Relaxed structures: RuPt2Ni2Al5

Films of RuPt2Ni2Al5 with (110) faces were cut to different thicknesses. Each has the bulk's composition, and bare surfaces. The in-plane lattice was held at the bulk's, and all atoms relaxed.

The (110) surface of RuPt2Ni2Al5 (P4mm), 4.2 Å film, relaxed in r2SCAN:
20
Lattice="14.5591 0 0 0 4.2454 0 0 0 15.1201" pbc="T T F"
Al 1.428 0 6.433
Al 4.363 0 6.464
Al 10.156 0 6.543
Al 13.195 0 6.482
Pt 2.884 2.123 6.51
Ru 8.696 2.123 6.493
Pt 11.758 2.123 6.491
Al 7.247 0 6.565
Ni 0.056 2.123 6.636
Ni 5.733 2.123 6.633
Ni 0.056 0 8.484
Ni 5.733 0 8.487
Pt 2.884 0 8.61
Ru 8.696 0 8.627
Pt 11.758 0 8.629
Al 7.247 2.123 8.555
Al 10.156 2.123 8.577
Al 13.195 2.123 8.638
Al 1.428 2.123 8.687
Al 4.363 2.123 8.656

The (110) surface of RuPt2Ni2Al5 (P4mm), 4.2 Å film, relaxed in PBEsol:
20
Lattice="14.5296 0 0 0 4.2403 0 0 0 15.1201" pbc="T T F"
Al 1.424 0 6.411
Al 4.359 0 6.44
Al 7.238 0 6.535
Al 10.132 0 6.511
Al 13.164 0 6.458
Pt 2.879 2.12 6.528
Ru 8.68 2.12 6.51
Pt 11.729 2.12 6.51
Ni 0.052 2.12 6.653
Ni 5.726 2.12 6.653
Ni 0.052 0 8.467
Ni 5.726 0 8.467
Pt 2.879 0 8.592
Ru 8.68 0 8.61
Pt 11.729 0 8.61
Al 7.238 2.12 8.585
Al 10.132 2.12 8.609
Al 1.424 2.12 8.709
Al 4.359 2.12 8.68
Al 13.164 2.12 8.662

The (110) surface of RuPt2Ni2Al5 (P4mm), 4.2 Å film, relaxed in r2SCAN+rVV10:
20
Lattice="14.5288 0 0 0 4.2353 0 0 0 15.1201" pbc="T T F"
Al 1.425 0 6.419
Al 4.353 0 6.451
Al 10.136 0 6.533
Al 13.171 0 6.47
Pt 2.877 2.118 6.521
Ru 8.677 2.118 6.498
Pt 11.735 2.118 6.503
Al 7.229 0 6.556
Ni 0.056 2.118 6.647
Ni 5.72 2.118 6.644
Ni 0.056 0 8.473
Ni 5.72 0 8.476
Pt 2.877 0 8.599
Ru 8.677 0 8.622
Pt 11.735 0 8.617
Al 7.229 2.118 8.564
Al 10.136 2.118 8.587
Al 1.425 2.118 8.702
Al 4.353 2.118 8.669
Al 13.171 2.118 8.65

The (110) surface of RuPt2Ni2Al5 (P4mm), 6.4 Å film, relaxed in r2SCAN:
30
Lattice="14.5591 0 0 0 4.2454 0 0 0 17.2402" pbc="T T F"
Al 1.409 0 6.436
Al 4.424 0 6.417
Al 10.137 0 6.449
Al 13.182 0 6.415
Al 7.229 0 6.529
Ru 8.678 2.123 6.525
Ni 0.026 2.123 6.641
Pt 2.918 2.123 6.572
Pt 11.733 2.123 6.576
Ni 5.787 2.123 6.666
Ni 0.01 0 8.62
Pt 2.925 0 8.62
Ni 5.781 0 8.62
Ru 8.692 0 8.62
Pt 11.697 0 8.62
Al 1.393 2.123 8.62
Al 4.445 2.123 8.62
Al 7.281 2.123 8.62
Al 10.081 2.123 8.62
Al 13.198 2.123 8.62
Ni 0.026 2.123 10.6
Ni 5.787 2.123 10.575
Al 7.229 0 10.711
Pt 2.918 2.123 10.668
Ru 8.678 2.123 10.716
Pt 11.733 2.123 10.664
Al 1.409 0 10.804
Al 4.424 0 10.823
Al 10.137 0 10.791
Al 13.182 0 10.825

The (110) surface of RuPt2Ni2Al5 (P4mm), 6.4 Å film, relaxed in PBEsol:
30
Lattice="14.5296 0 0 0 4.2403 0 0 0 17.2402" pbc="T T F"
Al 1.405 0 6.434
Al 4.418 0 6.416
Al 10.113 0 6.437
Al 13.151 0 6.414
Al 7.221 0 6.522
Ru 8.662 2.12 6.537
Ni 0.023 2.12 6.639
Pt 2.913 2.12 6.58
Pt 11.699 2.12 6.583
Ni 5.781 2.12 6.664
Ni 0.009 0 8.62
Pt 2.918 0 8.62
Ni 5.772 0 8.62
Ru 8.677 0 8.62
Pt 11.674 0 8.62
Al 1.386 2.12 8.62
Al 4.44 2.12 8.62
Al 7.26 2.12 8.62
Al 10.068 2.12 8.62
Al 13.173 2.12 8.62
Ni 0.023 2.12 10.601
Ni 5.781 2.12 10.576
Al 7.221 0 10.718
Pt 2.913 2.12 10.66
Ru 8.662 2.12 10.703
Pt 11.699 2.12 10.657
Al 1.405 0 10.806
Al 4.418 0 10.824
Al 10.113 0 10.803
Al 13.151 0 10.826

The (110) surface of RuPt2Ni2Al5 (P4mm), 6.4 Å film, relaxed in r2SCAN+rVV10:
30
Lattice="14.5288 0 0 0 4.2353 0 0 0 17.2402" pbc="T T F"
Al 1.406 0 6.431
Al 4.414 0 6.413
Al 10.118 0 6.446
Al 13.155 0 6.41
Al 7.214 0 6.528
Ru 8.66 2.118 6.527
Ni 0.026 2.118 6.643
Pt 2.911 2.118 6.579
Pt 11.708 2.118 6.583
Ni 5.773 2.118 6.669
Ni 0.011 0 8.62
Pt 2.917 0 8.62
Ni 5.767 0 8.62
Ru 8.675 0 8.62
Pt 11.675 0 8.62
Al 1.388 2.118 8.62
Al 4.436 2.118 8.62
Al 7.264 2.118 8.62
Al 10.061 2.118 8.62
Al 13.173 2.118 8.62
Ni 0.026 2.118 10.597
Ni 5.773 2.118 10.571
Al 7.214 0 10.713
Pt 2.911 2.118 10.661
Ru 8.66 2.118 10.713
Pt 11.708 2.118 10.657
Al 1.406 0 10.809
Al 4.414 0 10.827
Al 10.118 0 10.794
Al 13.155 0 10.83

The (110) surface of RuPt2Ni2Al5 (P4mm), 8.5 Å film, relaxed in r2SCAN:
40
Lattice="14.5591 0 0 0 4.2454 0 0 0 19.3603" pbc="T T F"
Al 10.133 0 6.446
Al 13.172 0 6.442
Al 1.403 0 6.464
Al 4.43 0 6.457
Al 7.232 0 6.538
Ru 8.662 2.123 6.479
Ni 0.023 2.123 6.619
Pt 2.924 2.123 6.59
Ni 5.797 2.123 6.629
Pt 11.728 2.123 6.557
Al 10.066 2.123 8.545
Ru 8.694 0 8.643
Al 1.365 2.123 8.603
Al 4.487 2.123 8.593
Al 7.289 2.123 8.589
Al 13.197 2.123 8.59
Pt 2.938 0 8.687
Ni 5.822 0 8.69
Pt 11.674 0 8.687
Ni 14.553 0 8.661
Pt 2.938 2.123 10.673
Ni 5.822 2.123 10.67
Ru 8.694 2.123 10.717
Pt 11.674 2.123 10.673
Ni 14.553 2.123 10.7
Al 1.365 0 10.757
Al 4.487 0 10.767
Al 7.289 0 10.771
Al 10.066 0 10.816
Al 13.197 0 10.771
Ni 0.023 0 12.741
Ni 5.797 0 12.731
Pt 2.924 0 12.771
Pt 11.728 0 12.804
Al 7.232 2.123 12.823
Ru 8.662 0 12.881
Al 1.403 2.123 12.897
Al 4.43 2.123 12.903
Al 10.133 2.123 12.915
Al 13.172 2.123 12.918

The (110) surface of RuPt2Ni2Al5 (P4mm), 8.5 Å film, relaxed in PBEsol:
40
Lattice="14.5296 0 0 0 4.2403 0 0 0 19.3603" pbc="T T F"
Al 10.11 0 6.432
Al 13.142 0 6.436
Al 1.401 0 6.455
Al 4.422 0 6.452
Al 7.223 0 6.527
Ru 8.646 2.12 6.495
Ni 0.02 2.12 6.622
Pt 2.919 2.12 6.599
Ni 5.793 2.12 6.632
Pt 11.695 2.12 6.567
Ru 8.678 0 8.646
Al 1.361 2.12 8.608
Al 4.479 2.12 8.599
Al 7.272 2.12 8.597
Al 10.05 2.12 8.555
Al 13.171 2.12 8.595
Pt 2.93 0 8.686
Ni 5.812 0 8.686
Pt 11.65 0 8.685
Ni 14.523 0 8.655
Pt 2.93 2.12 10.674
Ni 5.812 2.12 10.675
Ru 8.678 2.12 10.715
Pt 11.65 2.12 10.676
Ni 14.523 2.12 10.706
Al 1.361 0 10.753
Al 4.479 0 10.762
Al 7.272 0 10.763
Al 10.05 0 10.805
Al 13.171 0 10.765
Ni 0.02 0 12.739
Ni 5.793 0 12.728
Pt 2.919 0 12.762
Pt 11.695 0 12.793
Al 7.223 2.12 12.833
Ru 8.646 0 12.865
Al 1.401 2.12 12.905
Al 4.422 2.12 12.909
Al 10.11 2.12 12.928
Al 13.142 2.12 12.924

The (110) surface of RuPt2Ni2Al5 (P4mm), 8.5 Å film, relaxed in r2SCAN+rVV10:
40
Lattice="14.5288 0 0 0 4.2353 0 0 0 19.3603" pbc="T T F"
Al 10.114 0 6.443
Al 13.145 0 6.439
Al 1.401 0 6.459
Al 4.42 0 6.454
Al 7.216 0 6.536
Ru 8.644 2.118 6.485
Ni 0.023 2.118 6.626
Pt 2.918 2.118 6.6
Ni 5.784 2.118 6.637
Pt 11.704 2.118 6.569
Ru 8.675 0 8.643
Al 1.361 2.118 8.608
Al 4.479 2.118 8.599
Al 7.273 2.118 8.594
Al 10.045 2.118 8.551
Al 13.172 2.118 8.596
Pt 2.931 0 8.687
Ni 5.809 0 8.688
Pt 11.65 0 8.687
Ni 14.524 0 8.657
Pt 2.931 2.118 10.673
Ni 5.809 2.118 10.673
Ru 8.675 2.118 10.718
Pt 11.65 2.118 10.673
Ni 14.524 2.118 10.703
Al 1.361 0 10.752
Al 4.479 0 10.761
Al 7.273 0 10.767
Al 10.045 0 10.81
Al 13.172 0 10.764
Ni 0.023 0 12.734
Ni 5.784 0 12.724
Pt 2.918 0 12.761
Pt 11.704 0 12.791
Al 7.216 2.118 12.824
Ru 8.644 0 12.875
Al 1.401 2.118 12.901
Al 4.42 2.118 12.906
Al 10.114 2.118 12.917
Al 13.145 2.118 12.921
